Computed properties of C4H22Ga10O (P21)

C4H22Ga10O was derived from C4H22B10O (P21) by replacing B by Ga.

How was it computed?
Our DFT code relaxed the cell in r2SCAN+D3(BJ), with our DFT code's soft PAW datasets, plane waves to 500 eV, Gaussian smearing of 0.02 eV. That geometry also served for the hybrid HSE06+D3(BJ) (VASP).

Computing times, on virtual CPUs of a shared AMD EPYC server
Method | k-points | One run
r2SCAN+D3(BJ) (our DFT code) | 3×2×2 | 1.8 min on 4 CPUs
HLE17 (VASP) | 3×2×2 | not given
r2SCAN+D4 (our DFT code) | 3×2×2 | 3.3 min on 16 CPUs
HISS (our DFT code) | 3×2×2 | 2.6 min on 6 CPUs
HSE06+D3(BJ) (VASP) | 3×2×2 | not given
One run is the wall time to compute the 74-atom cell from scratch, at fixed geometry with those k-points, plus any analysis of its bands, orbitals and charges, which differs between methods. Semilocal runs correct the energies, forces and stresses of HISS (our DFT code) and HSE06+D3(BJ) (VASP) for a coarse k-mesh, and a single run's time leaves them out.

An atom moved by 1.1 Å as the cell relaxed, so its bonds may not be those that it was built with. The formation energy's elemental references include diamond-cubic C. The HSE06+D3(BJ) k-mesh is coarse, which can put its gap about 0.05 eV off.

Where are the atoms?
The crystal is monoclinic (P21). Its primitive cell in extended XYZ format, in Å:
74
Lattice="6.895 0 -0.0507 0 11.3096 0 -1.5946 0 11.9237" pbc="T T T"
H -0.28 5.353 8.927
H 5.581 11.008 2.946
H 0.639 2.215 6.625
H 4.662 7.87 5.248
H 0.46 1.13 10.4
H 4.841 6.785 1.473
H 2.46 4.482 0.802
H 2.84 10.137 11.071
H 2.739 6.079 6.273
H 2.561 0.424 5.6
H 3.764 11.146 8.531
H 1.536 5.491 3.342
H 5.531 1.404 0.725
H -0.23 7.059 11.148
H 0.024 5.198 0.889
H 5.277 10.853 10.984
H 2.952 7.568 10.37
H 2.348 1.913 1.503
H 4.392 4.623 7.702
H 0.908 10.277 4.171
H 4.844 2.23 8.45
H 0.456 7.885 3.423
H 4.916 3.2 11.024
H 0.385 8.854 0.849
H 4.521 5.5 10.208
H 0.779 11.155 1.665
H 5.222 5.397 5.624
H 0.079 11.052 6.249
H 6.146 5.536 4.14
H -0.846 11.19 7.733
H -0.001 4.82 5.625
H 5.301 10.474 6.248
H 0.595 2.743 4.327
H 4.706 8.398 7.546
H -0.127 3.418 2.859
H 5.428 9.073 9.014
H 6.231 1.84 3.416
H -0.93 7.495 8.457
H 3.835 2.652 3.474
H 1.466 8.307 8.399
H 4.328 4.242 2.871
H 0.972 9.896 9.002
H 3.415 4.12 4.373
H 1.885 9.775 7.5
Ga 1.03 4.597 9.186
Ga 4.27 10.251 2.687
Ga 1.748 2.745 7.522
Ga 3.552 8.399 4.351
Ga 1.436 2.258 10.027
Ga 3.865 7.913 1.846
Ga 1.894 4.25 11.615
Ga 3.406 9.905 0.258
Ga 2.821 5.203 7.531
Ga 2.48 10.858 4.342
Ga 4.124 2.982 6.992
Ga 1.176 8.637 4.881
Ga 3.502 1.292 8.921
Ga 1.798 6.947 2.952
Ga 3.561 2.209 11.397
Ga 1.739 7.863 0.476
Ga 4.316 4.688 11.732
Ga 0.984 10.342 0.141
Ga 2.909 6.076 10.017
Ga 2.392 0.421 1.856
C 5.492 3.52 4.555
C -0.191 9.175 7.318
C 5.967 4.896 5.005
C -0.666 10.551 6.868
C -0.333 2.837 3.76
C 5.633 8.492 8.113
C 4.191 3.639 3.771
C 1.109 9.294 8.102
O 5.293 2.657 5.692
O 0.008 8.311 6.181

What does the calculation predict?
Property | r2SCAN+D3(BJ) | HSE06+D3(BJ)
Band gap (eV) | 2.04 | 2.42
Formation energy (eV/atom) | −0.015 | n/a
Volume per atom (Å³) | 12.55 | n/a
Bulk modulus (GPa) | 7 | n/a

In r2SCAN+D3(BJ) the gap is direct; the valence edge is mainly Ga p; the conduction edge is mainly Ga p. Local-orbital LDA in the program CP2K disagrees on the volume per atom, giving 11.41 Å³.

What is known of its stability?
At 0 K, rVV10 in our DFT code finds no imaginary vibration at the zone centre.